Relaxed structures: NbIrGa5

Hydrostatic pressure was applied to NbIrGa5. The atoms and the lattice relaxed at each pressure.

NbIrGa5 (P4/mmm), unstable to distortion according to a learned potential, relaxed in LAK (VASP):
{"group": "P4/mmm", "cell": {"a": 4.255, "c": 6.575}, "sites": [["Ga", "1c", 0.5, 0.5, 0], ["Ga", "4i", 0, 0.5, 0.2891], ["Ir", "1b", 0, 0, 0.5], ["Nb", "1a", 0, 0, 0]]}

NbIrGa5 (P4/mmm), unstable to distortion according to a learned potential, relaxed in LDA (SIESTA):
{"group": "P4/mmm", "cell": {"a": 4.184, "c": 6.369}, "sites": [["Ga", "1c", 0.5, 0.5, 0], ["Ga", "4i", 0, 0.5, 0.284], ["Ir", "1b", 0, 0, 0.5], ["Nb", "1a", 0, 0, 0]]}

NbIrGa5 (P4/mmm), at 5 GPa, relaxed in r2SCAN (VASP):
{"group": "P4/mmm", "cell": {"a": 4.155, "c": 6.409}, "sites": [["Ga", "1c", 0.5, 0.5, 0], ["Ga", "4i", 0, 0.5, 0.2848], ["Ir", "1b", 0, 0, 0.5], ["Nb", "1a", 0, 0, 0]]}

NbIrGa5 (P4/mmm), at 5 GPa, relaxed in PBEsol (ABINIT):
{"group": "P4/mmm", "cell": {"a": 4.15, "c": 6.368}, "sites": [["Ga", "1c", 0.5, 0.5, 0], ["Ga", "4i", 0, 0.5, 0.2838], ["Ir", "1b", 0, 0, 0.5], ["Nb", "1a", 0, 0, 0]]}

NbIrGa5 (P4/mmm), at 5 GPa, relaxed in LDA (SIESTA):
{"group": "P4/mmm", "cell": {"a": 4.132, "c": 6.322}, "sites": [["Ga", "1c", 0.5, 0.5, 0], ["Ga", "4i", 0, 0.5, 0.283], ["Ir", "1b", 0, 0, 0.5], ["Nb", "1a", 0, 0, 0]]}

NbIrGa5 (P4/mmm), at 10 GPa, relaxed in r2SCAN (VASP):
{"group": "P4/mmm", "cell": {"a": 4.11, "c": 6.363}, "sites": [["Ga", "1c", 0.5, 0.5, 0], ["Ga", "4i", 0, 0.5, 0.2839], ["Ir", "1b", 0, 0, 0.5], ["Nb", "1a", 0, 0, 0]]}

NbIrGa5 (P4/mmm), at 10 GPa, relaxed in PBEsol (ABINIT):
{"group": "P4/mmm", "cell": {"a": 4.104, "c": 6.324}, "sites": [["Ga", "1c", 0.5, 0.5, 0], ["Ga", "4i", 0, 0.5, 0.2829], ["Ir", "1b", 0, 0, 0.5], ["Nb", "1a", 0, 0, 0]]}

NbIrGa5 (P4/mmm), at 10 GPa, relaxed in LDA (SIESTA):
{"group": "P4/mmm", "cell": {"a": 4.088, "c": 6.28}, "sites": [["Ga", "1c", 0.5, 0.5, 0], ["Ga", "4i", 0, 0.5, 0.2821], ["Ir", "1b", 0, 0, 0.5], ["Nb", "1a", 0, 0, 0]]}

NbIrGa5 (P4/mmm), at 15 GPa, relaxed in r2SCAN (VASP):
{"group": "P4/mmm", "cell": {"a": 4.069, "c": 6.323}, "sites": [["Ga", "1c", 0.5, 0.5, 0], ["Ga", "4i", 0, 0.5, 0.2832], ["Ir", "1b", 0, 0, 0.5], ["Nb", "1a", 0, 0, 0]]}

NbIrGa5 (P4/mmm), at 15 GPa, relaxed in PBEsol (ABINIT):
{"group": "P4/mmm", "cell": {"a": 4.063, "c": 6.286}, "sites": [["Ga", "1c", 0.5, 0.5, 0], ["Ga", "4i", 0, 0.5, 0.2821], ["Ir", "1b", 0, 0, 0.5], ["Nb", "1a", 0, 0, 0]]}

NbIrGa5 (P4/mmm), at 15 GPa, relaxed in LAK (VASP):
{"group": "P4/mmm", "cell": {"a": 4.102, "c": 6.413}, "sites": [["Ga", "1c", 0.5, 0.5, 0], ["Ga", "4i", 0, 0.5, 0.2867], ["Ir", "1b", 0, 0, 0.5], ["Nb", "1a", 0, 0, 0]]}

NbIrGa5 (P4/mmm), at 15 GPa, relaxed in LDA (SIESTA):
{"group": "P4/mmm", "cell": {"a": 4.049, "c": 6.244}, "sites": [["Ga", "1c", 0.5, 0.5, 0], ["Ga", "4i", 0, 0.5, 0.2815], ["Ir", "1b", 0, 0, 0.5], ["Nb", "1a", 0, 0, 0]]}
